Computed properties of NbIrGa (P-62m)

This crystal was built from NbIrZn (P-62m) by replacing Zn by Ga.

How was it computed?
We optimised the atoms and lattice with plane-wave r2SCAN in our DFT code, keeping the symmetry. For comparison we relaxed it with PBEsol (our DFT code) and the machine-learned potential PET-OMat-S.

Computing times, on virtual CPUs of a shared AMD EPYC server
Method | k-points | One run
r2SCAN (our DFT code) | 5×5×11 | 76 s on 1 CPU
PBEsol (our DFT code) | 5×5×11 | 41 s on 1 CPU
MS2 (VASP) | 5×5×11 | not given
HSE06 (our DFT code) | 5×5×10 | 2.1 min on 6 CPUs
HSE12s (our DFT code) | 5×5×10 | 2.2 min on 6 CPUs
PET-OMat-S | n/a | under 1 s on 1 CPU
One run is the wall time to compute the 9-atom cell from scratch, at fixed geometry with those k-points, plus any analysis of its bands, orbitals and charges, which differs between methods.

The resistivity is only the part that phonons cause in a perfect, ordered crystal, by the Boltzmann equation with harmonic phonons and no thermal expansion. In tests, half of 74 compounds measured 1.1 to 2 times r2SCAN's value, or 1.2 to 2.1 times PBEsol's, in part from their defects. A quarter measured more, carbides often several times as much, and a few about a third less than was computed. Spin-orbit coupling is left out, and can matter with Ir: in tests with Ta, W, Re, Ir and Pt, leaving it out put the resistivity 4 to 36% low. The mean over directions is the inverse of the mean conductivity, and is near a polycrystal's value.

What does the calculation predict?
Method | Formation energy (eV/atom) | Volume per atom (Å³) | Resistivity from phonons at 300 K (mean over directions), in μΩ cm | Bulk modulus (GPa)
r2SCAN | −0.633 | 15.47 | 55.4 | n/a
PBEsol | −0.586 | 15.22 | 43.2 | 233
PET-OMat-S | −0.522 | 15.82 | n/a | 198

It has no band gap in r2SCAN, and the states at the Fermi level are mainly Nb d and Ir d. It has none in HSE06 or HSE12s either.

What is known of its stability?
At 0 K, r2SCAN finds no imaginary vibration in a supercell of 180 atoms.

Where are the atoms?
{"space_group": "P-62m (No. 189)", "abc_angstrom": [7.433, 7.433, 2.911], "angles": [90, 90, 120], "sites": [["Ga", "3g", 0, 0.295, 0.5], ["Nb", "3f", 0, 0.6332, 0], ["Ir", "1a", 0, 0, 0], ["Ir", "2d", 0.3333, 0.6667, 0.5]]}